Relaxed structures: Pb2GeMgTe4

Hydrostatic pressure was applied to Pb2GeMgTe4. The atoms and the lattice relaxed at each pressure.

Pb2GeMgTe4 (Cmmm), unstable to distortion according to a learned potential, relaxed in SOGGA (VASP):
{"group": "Cmmm", "cell": {"a": 8.737, "b": 12.346, "c": 4.383}, "sites": [["Ge", "2c", 0, 0.5, 0.5], ["Mg", "2d", 0, 0, 0.5], ["Pb", "4e", 0.25, 0.25, 0], ["Te", "4g", 0.2486, 0.5, 0], ["Te", "4j", 0, 0.249, 0.5]]}

Pb2GeMgTe4 (Cmmm), at 2 GPa, relaxed in r2SCAN (VASP):
{"group": "Cmmm", "cell": {"a": 8.778, "b": 12.397, "c": 4.405}, "sites": [["Ge", "2c", 0, 0.5, 0.5], ["Mg", "2d", 0, 0, 0.5], ["Pb", "4e", 0.25, 0.25, 0], ["Te", "4g", 0.2485, 0, 0], ["Te", "4j", 0, 0.2466, 0.5]]}

Pb2GeMgTe4 (Cmmm), at 2 GPa, relaxed in PBEsol (GPAW):
{"group": "Cmmm", "cell": {"a": 8.658, "b": 12.238, "c": 4.345}, "sites": [["Ge", "2c", 0, 0.5, 0.5], ["Mg", "2d", 0, 0, 0.5], ["Pb", "4e", 0.25, 0.25, 0], ["Te", "4g", 0.2496, 0.5, 0], ["Te", "4j", 0, 0.2485, 0.5]]}

Pb2GeMgTe4 (Cmmm), at 2 GPa, relaxed in SOGGA (VASP):
{"group": "Cmmm", "cell": {"a": 8.627, "b": 12.196, "c": 4.33}, "sites": [["Ge", "2c", 0, 0.5, 0.5], ["Mg", "2d", 0, 0, 0.5], ["Pb", "4e", 0.25, 0.25, 0], ["Te", "4g", 0.2491, 0.5, 0], ["Te", "4j", 0, 0.2488, 0.5]]}

Pb2GeMgTe4 (Cmmm), at 4 GPa, relaxed in r2SCAN (VASP):
{"group": "Cmmm", "cell": {"a": 8.68, "b": 12.257, "c": 4.35}, "sites": [["Ge", "2c", 0, 0.5, 0.5], ["Mg", "2d", 0, 0, 0.5], ["Pb", "4e", 0.25, 0.25, 0], ["Te", "4g", 0.2481, 0, 0], ["Te", "4j", 0, 0.2468, 0.5]]}

Pb2GeMgTe4 (Cmmm), at 4 GPa, relaxed in PBEsol (GPAW):
{"group": "Cmmm", "cell": {"a": 8.562, "b": 12.106, "c": 4.3}, "sites": [["Ge", "2c", 0, 0.5, 0.5], ["Mg", "2d", 0, 0, 0.5], ["Pb", "4e", 0.25, 0.25, 0], ["Te", "4g", 0.25, 0.5, 0], ["Te", "4j", 0, 0.2483, 0.5]]}

Pb2GeMgTe4 (Cmmm), at 4 GPa, relaxed in SOGGA (VASP):
{"group": "Cmmm", "cell": {"a": 8.533, "b": 12.067, "c": 4.285}, "sites": [["Ge", "2c", 0, 0.5, 0.5], ["Mg", "2d", 0, 0, 0.5], ["Pb", "4e", 0.25, 0.25, 0], ["Te", "4g", 0.2494, 0.5, 0], ["Te", "4j", 0, 0.2487, 0.5]]}

Pb2GeMgTe4 (Cmmm), at 6 GPa, relaxed in r2SCAN (VASP):
{"group": "Cmmm", "cell": {"a": 8.59, "b": 12.135, "c": 4.308}, "sites": [["Ge", "2c", 0, 0.5, 0.5], ["Mg", "2d", 0, 0, 0.5], ["Pb", "4e", 0.25, 0.25, 0], ["Te", "4g", 0.2479, 0, 0], ["Te", "4j", 0, 0.2468, 0.5]]}

Pb2GeMgTe4 (Cmmm), at 6 GPa, relaxed in PBEsol (GPAW):
{"group": "Cmmm", "cell": {"a": 8.477, "b": 11.991, "c": 4.259}, "sites": [["Ge", "2c", 0, 0.5, 0.5], ["Mg", "2d", 0, 0, 0.5], ["Pb", "4e", 0.25, 0.25, 0], ["Te", "4g", 0.2497, 0, 0], ["Te", "4j", 0, 0.2482, 0.5]]}

Pb2GeMgTe4 (Cmmm), at 6 GPa, relaxed in SOGGA (VASP):
{"group": "Cmmm", "cell": {"a": 8.449, "b": 11.957, "c": 4.248}, "sites": [["Ge", "2c", 0, 0.5, 0.5], ["Mg", "2d", 0, 0, 0.5], ["Pb", "4e", 0.25, 0.25, 0], ["Te", "4g", 0.2497, 0.5, 0], ["Te", "4j", 0, 0.2485, 0.5]]}
